Monoclinic Ga6Al2As7Sb from first principles

The starting structure is that of GaAs (P6_3mc), with 1/8 of the As replaced by Sb and 1/4 of the Ga replaced by Al in one ordered arrangement.

Method
VASP relaxed the cell in HSE06, with PBE PAW potentials (Al, Ga_d, As, Sb_GW), a 450 eV cutoff, Gaussian smearing of 0.02 eV, 25% exact exchange screened at 0.2 1/Å, and energies, forces and stresses corrected to twice the k-points along each axis by r2SCAN's change. That geometry also served for G0W0@r2SCAN (VASP).

Computing times, on virtual CPUs of a shared Intel Xeon server
Method | k-points | One run
HSE06 (VASP) | 2×2×2 | not given
r2SCAN (VASP) | 4×4×4 | not given
MS2 (GPAW) | 4×4×4 | 7.1 min on 8 CPUs
TASK (GPAW) | 4×4×4 | 5.8 min on 4 CPUs
r2SCANh (VASP) | 2×2×2 | not given
G0W0@r2SCAN (VASP) | 2×2×2 | not given
evGW0@r2SCAN (VASP) | 2×2×2 | not given
One run is the wall time to compute the 16-atom cell from scratch, at fixed geometry with those k-points, plus any analysis of its bands, orbitals and charges, which differs between methods. Semilocal runs correct the energies, forces and stresses of HSE06 (VASP) for a coarse k-mesh, and a single run's time leaves them out.

The G0W0@r2SCAN gap is rough, as its basis and k-mesh aren't fully converged. Spin-orbit coupling is left out of the properties listed below, though the crystal holds Sb. The HSE06 k-mesh is coarse, which can put its gap about 0.1 eV off.

Structure
The crystal is monoclinic (Cm). Its primitive cell in extended XYZ format, in Å:
16
Lattice="6.6636 -4.0459 -0.0006 6.6636 4.0459 -0.0006 -0.0007 0 7.0022" pbc="T T T"
Al 3.463 0 2.347
Al 6.684 0 4.645
Ga 6.642 -1.942 1.113
Ga 3.309 2.007 5.837
Ga 13.253 0 4.786
Ga 6.642 1.942 1.113
Ga 3.309 -2.007 5.837
Ga 10.014 0 2.326
As 4.176 2.02 1.15
As 7.492 -2.003 5.824
As 4.208 0 4.689
As 4.176 -2.02 1.15
As 7.492 2.003 5.824
As 10.783 0 4.692
As 7.514 0 2.323
Sb 0.846 0 2.353

Stability
At 0 K, the machine-learned potential PET-OMAD-S finds no imaginary vibration in a supercell of 32 atoms.

Properties
Property | Method and value
Band gap (eV) | HSE06 gives 1.25, G0W0@r2SCAN gives 1.40
Formation energy (eV/atom) | HSE06 gives −0.458
Volume per atom (Å³) | HSE06 gives 23.60

In HSE06 the gap is direct; the conduction edge is mainly Ga s and As s. The self-consistent evGW0@r2SCAN in the program VASP gives a band gap of 1.43 eV. PBEsol in the program GPAW disagrees on the band gap, giving 0.41 eV. AM05 in the program VASP disagrees on the band gap, giving 0.43 eV.